Tetragonal Tl2Ag2SeS from first principles

Tl2Ag2SeS was built from TlCuSe (P4/nmm) by replacing Cu by Ag, then making a 1 + 1 superlattice of Se and S (100) planes.

Structure relaxed by HSE06 in the program VASP. Relaxed separately: r2SCAN (VASP), the machine-learned potential PET-OMat-S and MS2 (GPAW).

Computing times, on virtual CPUs of a shared Intel Xeon server
Method | k-points | One run
HSE06 (VASP) | 3×3×2 | not given
r2SCAN (VASP) | 6×6×3 | not given
MS2 (GPAW) | 6×6×3 | 2.9 min on 2 CPUs
PET-OMat-S | n/a | under 1 s on 1 CPU
One run is the wall time to compute the 6-atom cell from scratch, at fixed geometry with those k-points, plus any analysis of its bands, orbitals and charges, which differs between methods. Semilocal runs correct the energies, forces and stresses of HSE06 (VASP) for a coarse k-mesh, and a single run's time leaves them out.

Spin-orbit coupling is left out of the properties listed below, though the crystal holds Tl. The formation energy's elemental references include the S8 molecule. Optical values are for the mean permittivity over polarisations, from direct transitions, broadened by 0.1 eV or more, and lack excitons, local fields and phonons. They have a k-mesh of their own (14×14×6), which can leave them a few per cent off. For HSE06 they come from its own bands, often on a coarser mesh. The onset of absorption is not the band gap. In tests on known crystals, it was typically 23% too low in PBEsol and 8% too low in r2SCAN, but 9% too high with the hybrid HSE06. In tests on known crystals, the index and extinction at 193 nm were typically 0.1 off, and at times 0.6. A method whose gap is too narrow can find absorption in a crystal that is really transparent at that wavelength. The HSE06 k-mesh is coarse, which can put its gap about 0.1 eV off.

Tetragonal, P4mm (No. 99), with a = 4.287 Å, c = 8.335 Å
Ag 2c (0, 1/2, 0.992)
S 1a (0, 0, 0.799)
Se 1b (1/2, 1/2, 0.206)
Tl 1a (0, 0, 0.341), 1b (1/2, 1/2, 0.669)

Property | Method and value
Band gap (eV) | HSE06 gives 1.10, r2SCAN gives 0.70, MS2 gives 0.39
Formation energy (eV/atom) | HSE06 gives −0.279, r2SCAN gives −0.295, PET-OMat-S gives −0.237, MS2 gives −0.156
Volume per atom (Å³) | HSE06 gives 25.53, r2SCAN gives 24.88, PET-OMat-S gives 25.59, MS2 gives 23.85
Onset of strong absorption (10 per μm), in eV | HSE06 gives 1.64, r2SCAN gives 1.33
Reflectance at 589 nm (%) | HSE06 gives 32.0, r2SCAN gives 35.5
Refractive index at 589 nm | HSE06 gives 3.51, r2SCAN gives 3.66
Extinction coefficient at 193 nm | HSE06 gives 1.93, r2SCAN gives 2.02
Bulk modulus (GPa) | PET-OMat-S gives 24

In HSE06 the gap is indirect. PBEsol in the program GPAW disagrees on the onset of strong absorption (10 per μm), giving 0.87 eV. MN12-L in the program VASP has no result, as it failed a test of convergence.

At 0 K, PBEsol in the program VASP finds almost no stiffness against one strain.